Crystal record: Ca2NbBiO6 (R3)

This crystal was derived from Ca2SnBiO6 (R3) by replacing Sn by Nb.

Structure relaxed by r2SCAN in the program VASP. Also run on that structure: the hybrid HSE06 (VASP). Relaxed separately: PBEsol (VASP) and the machine-learned potential MACE-MPA-0.

Computing times, on virtual CPUs of a shared Intel Xeon server
Method | k-points | One run
r2SCAN (VASP) | 7×7×7 | 3.5 min on 6 CPUs
PBEsol (VASP) | 7×7×7 | 2.9 min on 2 CPUs
MS2 (VASP) | 7×7×7 | 7 min on 2 CPUs
HSE06 (VASP) | 6×6×6 | 31 min on 16 CPUs
MACE-MPA-0 | n/a | under 1 s on 1 CPU
One run is the wall time to compute the 10-atom cell from scratch, at fixed geometry with those k-points, plus any analysis of its bands, orbitals and charges, which differs between methods. HSE06 (VASP) takes its exact exchange from every second k-point along each axis.

Spin-orbit coupling is left out of the properties listed below, though the crystal holds Bi. Optical values are for the mean permittivity over polarisations, from direct transitions, broadened by 0.1 eV or more, and lack excitons, local fields and phonons. They have a k-mesh of their own (10×10×10), which can leave them a few per cent off. For HSE06 they come from the transitions of r2SCAN, all moved by the difference between the direct gaps, which can jump by a few tenths of an eV where that gap changes its k-point or its bands. The onset of absorption is not the band gap. In tests on known crystals, it was typically 23% too low in PBEsol and 8% too low in r2SCAN, but 9% too high with the hybrid HSE06. In tests on transparent crystals, the index at 589 nm was typically 11% too high in PBEsol and 6% too high in r2SCAN, and 3 or 4% off with the hybrid HSE06. In tests on known crystals, the index and extinction at 193 nm were typically 0.1 off, and at times 0.6. A method whose gap is too narrow can find absorption in a crystal that is really transparent at that wavelength.

The crystal is trigonal (R3). Its primitive cell in fractional coordinates:
a, b, c = 6.087, 6.087, 6.087 Å; α, β, γ = 55.95°, 55.95°, 55.95°
O 0.5369 0.9468 0.195
O 0.9468 0.195 0.5369
O 0.195 0.5369 0.9468
O 0.3991 0.0881 0.6437
O 0.0881 0.6437 0.3991
O 0.6437 0.3991 0.0881
Ca 0.9907 0.9907 0.9907
Ca 0.4966 0.4966 0.4966
Nb 0.2823 0.2823 0.2823
Bi 0.7693 0.7693 0.7693

Ca has 6 O at 2.32 to 2.43 Å; Nb has 6 O at 1.90 to 2.15 Å; Bi has 6 O at 2.19 to 2.68 Å.

Property | r2SCAN | HSE06 | PBEsol | MACE-MPA-0
Band gap (eV) | 3.14 | 3.92 | 2.74 | n/a
Formation energy (eV/atom) | −2.757 | n/a | −2.615 | −2.626
Volume per atom (Å³) | 14.45 | n/a | 14.13 | 14.91
Onset of strong absorption (10 per μm), in eV | 3.36 | 4.12 | 2.91 | n/a
Reflectance at 589 nm (%) | 16.0 | 14.0 | 19.5 | n/a
Refractive index at 589 nm | 2.34 | 2.20 | 2.58 | n/a
Extinction coefficient at 193 nm | 1.24 | 1.32 | 1.49 | n/a
Bulk modulus (GPa) | n/a | n/a | n/a | 91

In r2SCAN the gap is indirect; the valence edge is mainly O p.

At 0 K, MACE-MPA-0 finds no imaginary vibration in a supercell of 80 atoms.